Magnetic moments of Nb2CrB2 (P4/mbm)

The starting structure is Materials Project mp-1079560.

VASP relaxed the atoms and the lattice in PBE, with PBE PAW potentials (B, Cr_pv, Nb_pv), a 520 eV cutoff, Gaussian smearing of 0.1 eV and 5×5×8 k-points along the computed cell's own vectors. The spins are collinear and spin–orbit coupling is left out, so no moment has an orbital part. An atom's moment is the part within a sphere round it, so the atoms' moments needn't add up to the cell's.

Computing times, on virtual CPUs of a shared Intel Xeon server
Method | k-points | Work | Runs | Total CPU time
PBE (VASP) | 5×5×8 | 1 cell of 10 atoms, relaxed | 6 | 2.5 h
A total includes any relaxation, mostly from another method's geometry, and further runs for band edges, spin states, other properties or references, whose cells and meshes can differ.

The PBE formation energy is against the pure elements, each relaxed by the same method, and has no fitted corrections. In a test on known compounds, such values lay typically 0.05 eV per atom from measured enthalpies, and over 0.18 in one case of ten. It doesn't show whether the crystal is stable against other compounds.

Property | Method and value
Net spin moment of the 10-atom cell | PBE gives 0.00 μB
Formation energy | PBE gives −0.626 eV/atom
Volume | PBE gives 11.57 Å³ per atom

In PBE the state given has no atom with a moment of 0.1 μB or more, and no gap or one of under 0.1 eV. Its spins started with sizes of 3 μB on Cr. The crystal was first relaxed from a start with parallel spins, and two other patterns of signs were then tried at that geometry. Both ended with much the same moments as the first. An order that wasn't tried may lie lower. The relaxation kept the symmetry of the atoms and their starting spins. Any distortions of under 0.02 Å were then averaged out.

The crystal is tetragonal, P4/mbm (No. 127), with a = 5.960 Å, c = 3.258 Å. These and the sites are of the conventional cell, and the computed one has 10 atoms.

Element | Site | Position | Spin moment in PBE (μB)
B | 4g | 0.1101, 0.3899, 0 | 0.00
Cr | 2a | 0, 0, 0 | 0.00
Nb | 4h | 0.3190, 0.1810, 1/2 | 0.00

The measured lattice constant a is 5.925 Å (quoted by Autes et al., 2019), while PBE gives 5.960 Å. The measured lattice constant c is 3.24 Å (quoted by Autes et al., 2019), while PBE gives 3.258 Å.